Magnetic moments of Cs3Co2NiF9 (Cm)

The starting structure is that of CsNiF3 (R-3m), with the Ni on one of its sites replaced by Co.

Method
VASP relaxed the atoms and the lattice in PBE+U, with PBE PAW potentials (F, Co, Ni_pv, Cs_sv), a 520 eV cutoff, Gaussian smearing of 0.05 eV, U = 3.32 eV on Co d, U = 6.2 eV on Ni d and 4×4×4 k-points along the computed cell's own vectors. r2SCAN was run once at that geometry, with no U, from the same starting spins. The spins are collinear and spin–orbit coupling is left out, so no moment has an orbital part. An atom's moment is the part within a sphere round it, so the atoms' moments needn't add up to the cell's. In a test, such moments on V to Ni lay typically 0.2 to 0.4 μB from measured ordered moments. In a test, a search of spin orders like the one below ended with antiparallel spins for three in four known antiferromagnets, and with parallel ones for seven in eight ferromagnets.

Computing times, on virtual CPUs of a shared server
Method | k-points | Work | Runs | Total CPU time
PBE+U (VASP) | 4×4×4 | 1 cell of 15 atoms, relaxed | 12 | 13 h
r2SCAN (VASP) | 4×4×4 | 1 cell of 15 atoms, fixed geometry | 1 | 18 h
A total includes any relaxation, mostly from another method's geometry, and further runs for band edges, spin states, other properties or references, whose cells and meshes can differ.

The relaxed crystal lies within 0.1 Å of the higher symmetry R-3m. In a test of crystals so near a higher symmetry, about one in twenty had stopped over 1 meV per atom short of its minimum. The PBE+U formation energy is against the pure elements, each relaxed by the same method but with no U on Co or Ni. It includes the fitted corrections of Wang et al. (2021) that the Materials Project uses: −0.462 eV for each F, −1.638 eV for each Co and −2.541 eV for each Ni. In a test on known compounds, such values lay typically 0.05 eV per atom from measured enthalpies, and over 0.18 in one case of ten. It doesn't show whether the crystal is stable against other compounds.

Structure
The crystal is monoclinic (Cm). Its 15-atom cell in fractional coordinates:
a, b, c = 6.276, 6.282, 8.407 Å; α, β, γ = 112.02°, 111.92°, 60.03°
F 0.0003 0.4956 0.9957
F 0.4992 0.9973 0.9975
F 0.4982 0.4956 0.9957
F 0.2969 0.2995 0.3217
F 0.7236 0.2995 0.3217
F 0.2993 0.723 0.3233
F 0.6994 0.2725 0.6729
F 0.7 0.6985 0.6739
F 0.2738 0.6985 0.6739
Co 0.6208 0.6197 0.863
Co 0.3775 0.3793 0.1359
Ni 0.4993 0.4983 0.4986
Cs 0.9979 0.9997 0.9972
Cs 0.7864 0.7856 0.3601
Cs 0.2132 0.2122 0.6403

Spin moments in μB, in the same order of atoms:
PBE+U: 0.00 0.00 0.00 0.00 0.00 0.00 0.05 0.05 0.05 2.78 −2.78 1.82 0.00 0.00 0.00
r2SCAN: 0.00 0.00 0.00 0.00 0.00 0.00 0.07 0.07 0.07 2.74 −2.74 1.74 0.00 0.00 0.00

Results
Net spin moment of the 15-atom cell: PBE+U gives 2.00 μB, r2SCAN gives 2.00 μB
Formation energy: PBE+U gives −2.642 eV/atom
Volume: PBE+U gives 17.26 Å³ per atom

In PBE+U the state given has antiparallel spins that don't cancel, and a gap at the computed k-points. Its spins started with sizes of 4 μB on Co and 3 μB on Ni. The crystal was first relaxed from a start with parallel spins, and two other patterns of signs were then tried at that geometry. The lower lay 391 meV per atom of Co or Ni below the first state, so it was relaxed in its turn and was taken further. The first had parallel spins, with a net moment of 8.00 μB for this cell. An order that wasn't tried may lie lower. While the symmetry was kept, the lowest of these states had partly filled d levels and no gap. So it was relaxed again with no symmetry, which lets the d orbitals fill otherwise. That lowered it by 60 meV per atom, and gave the structure and values here. The orders weren't compared again. Any distortions of under 0.02 Å were then averaged out. The crystal started in the space group R-3m and ended in Cm. That change may belong to this one state at 0 K, and need not be seen in a sample.